Crystal record: Nb2InB2 (Cmmm)

Nb2InB2 was modelled from Ti2InB2 (Cmmm) by replacing Ti by Nb.

How was it computed?
r2SCAN: meta-GGA DFT (our DFT code), gave the structure
HSE06: hybrid DFT (our DFT code), relaxed for itself

Computing times, on virtual CPUs of a shared Intel Xeon server
Method | k-points | One run
r2SCAN (our DFT code) | 11×11×11 | 2 min on 1 CPU
r2SCAN-L (VASP) | 11×11×11 | not given
r2SCAN+SOC (our DFT code) | 11×11×11 | 3.1 min on 1 CPU
HSE06 (our DFT code) | 9×9×9 | 72 s on 4 CPUs
PBEsol+DMFT (w2dynamics) | 12×12×12 | not given
One run is the wall time to compute the 5-atom cell from scratch, at fixed geometry with those k-points, plus any analysis of its bands, orbitals and charges, which differs between methods. DMFT's k-points and times are for primitive cells, which can have fewer atoms, and one run covers its bands and all the iterations of its loop.

The plasma energy is the unscreened one, from the bands' slopes on the Fermi surface, which was sampled on a fine grid of its own, and not on the k-mesh. It is not the plasmon's energy, which is shifted by transitions between bands. Among metals that have been measured, Drude fits to optical data mostly come within 10% of such values for simple and noble metals. They are up to about 40% lower for transition metals and their compounds, and lower still for strongly correlated ones. The mean over directions is a root mean square. The resistivity is only the part that phonons cause in a perfect, ordered crystal, by the Boltzmann equation with harmonic phonons and no thermal expansion. In tests, half of 74 compounds measured 1.1 to 2 times r2SCAN's value, or 1.2 to 2.1 times PBEsol's, in part from their defects. A quarter measured more, carbides often several times as much, and a few about a third less than was computed. The mean over directions is the inverse of the mean conductivity, and is near a polycrystal's value. HSE06 tends to make a metal's bands too wide and its moments too large, so a GGA is often nearer to measurement.

Where are the atoms?
data_Nb2InB2
_symmetry_space_group_name_H-M 'Cmmm'
_symmetry_Int_Tables_number 65
_cell_length_a 3.008
_cell_length_b 14.467
_cell_length_c 3.175
_cell_angle_alpha 90
_cell_angle_beta 90
_cell_angle_gamma 90
loop_
_atom_site_label
_atom_site_fract_x
_atom_site_fract_y
_atom_site_fract_z
B1 0 0.2784 0.5
Nb1 0 0.1566 0
In1 0 0.5 0.5

What does the calculation predict?
Property | r2SCAN | HSE06
Formation energy (eV/atom) | −0.459 | −0.492
Volume per atom (Å³) | 13.82 | 13.70
Resistivity from phonons at 300 K (mean over directions), in μΩ cm | 33.0 | n/a
Drude plasma energy (mean over directions), in eV | 5.40 | n/a

It has no band gap in r2SCAN, and the states at the Fermi level are mainly Nb d. It has none in HSE06 either. Dynamical mean-field theory (PBEsol+DMFT in w2dynamics; U = 3 eV and J = 0.48 eV on Nb d) describes the paramagnet at 600 K. Such results depend on U and J. The paramagnet is a Fermi liquid. It has a mass enhancement of 1.1 and no large unscreened d moment.

What is known of its stability?
At 0 K, r2SCAN finds no imaginary vibration in a supercell of 320 atoms.